Relaxed structures: NbO2

One point defect at a time was put into a sheet of strained NbO2: O vacancy; Nb vacancy. The perfect cell has 36 atoms. Its lattice was held, and the atoms relaxed.

A sheet of NbO2, under +1% of biaxial strain in its plane, relaxed in PBE (VASP):
36
Lattice="9.0161 5.2055 0 -9.0161 5.2055 0 0 0 15.3461" pbc="T T F"
O -3.005 1.735 6.502
O 0 1.735 6.502
O 3.005 1.735 6.502
O -7.513 4.338 6.502
O -4.508 4.338 6.502
O -1.503 4.338 6.502
O 1.503 4.338 6.502
O 4.508 4.338 6.502
O 7.513 4.338 6.502
O -3.005 6.941 6.502
O 0 6.941 6.502
O 3.005 6.941 6.502
Nb -1.503 0.868 7.673
Nb 1.503 0.868 7.673
Nb -6.011 3.47 7.673
Nb -3.005 3.47 7.673
Nb 0 3.47 7.673
Nb 3.005 3.47 7.673
Nb 6.011 3.47 7.673
Nb -4.508 6.073 7.673
Nb -1.503 6.073 7.673
Nb 1.503 6.073 7.673
Nb 4.508 6.073 7.673
Nb 0 8.676 7.673
O -3.005 1.735 8.844
O 0 1.735 8.844
O 3.005 1.735 8.844
O -7.513 4.338 8.844
O -4.508 4.338 8.844
O -1.503 4.338 8.844
O 1.503 4.338 8.844
O 4.508 4.338 8.844
O 7.513 4.338 8.844
O -3.005 6.941 8.844
O 0 6.941 8.844
O 3.005 6.941 8.844

A neutral O vacancy in a sheet of NbO2, under +1% of biaxial strain in its plane, 36-atom cell, relaxed in PBE (VASP):
35
Lattice="9.0161 5.2055 0 -9.0161 5.2055 0 0 0 15.3461" pbc="T T F"
O -1.525 4.444 6.289
O 5.908 6.907 6.289
O 4.421 4.244 6.428
O 1.474 4.316 6.374
O -4.558 4.366 6.447
O 7.518 4.374 6.374
O -3.082 6.982 6.424
O 2.931 6.986 6.424
O 0.037 7.063 6.428
O 2.888 1.709 6.713
O -7.549 4.453 6.713
Nb -0.109 3.651 7.419
Nb 7.302 6.077 7.419
Nb -2.957 3.442 7.511
O 0.18 1.631 7.568
Nb 1.52 6.044 7.596
Nb 4.422 6.013 7.56
Nb -1.494 6.177 7.56
Nb -2.972 8.675 7.596
Nb -5.928 3.443 7.677
Nb 3.021 3.503 7.688
Nb -4.443 6.015 7.677
Nb -0.02 8.646 7.688
Nb -7.215 5.9 8.248
O 1.417 4.223 8.748
O -1.475 4.342 8.693
O 7.57 4.47 8.748
O 6.021 6.915 8.693
O -4.42 4.287 8.812
O 4.485 4.322 8.799
O -3 6.947 8.801
O 3.003 6.933 8.801
O 0.002 6.969 8.799
O -5.882 6.985 9.085
O 1.528 9.41 9.085

A neutral Nb vacancy in a sheet of NbO2, under +1% of biaxial strain in its plane, 36-atom cell, relaxed in PBE (VASP):
35
Lattice="9.0161 5.2055 0 -9.0161 5.2055 0 0 0 15.3461" pbc="T T F"
O 3.617 2.141 5.748
O 1.502 4.305 6.021
O 4.666 4.529 6.283
O -2.768 6.978 6.339
O -0.139 1.714 6.361
O -1.298 9.627 6.485
O 0.029 6.879 6.611
O 3.081 7.061 6.699
O -3.019 1.975 6.794
O -1.536 4.502 6.841
O 1.651 9.31 6.87
Nb 0.005 3.419 7.001
Nb -4.495 6.289 6.992
Nb 3.075 3.549 7.13
O -4.472 4.367 7.254
Nb 6.148 3.589 7.538
Nb 1.605 6.052 7.588
Nb 4.531 5.964 7.734
Nb 7.427 6.091 7.655
Nb 0.128 8.637 7.753
Nb -1.558 6.23 7.981
O 3.218 1.872 8.15
Nb 2.894 8.537 8.313
O 1.364 4.094 8.363
Nb -2.964 3.378 8.523
O -0.952 2.582 8.587
O 4.481 4.177 8.621
O -3.259 7.039 8.618
O 7.574 4.419 8.831
O 2.915 6.588 9.01
O -0.02 6.758 8.965
O 5.953 6.628 9.11
O -2.143 4.851 9.306
O 1.4 9.021 9.294
O -4.55 3.483 9.528
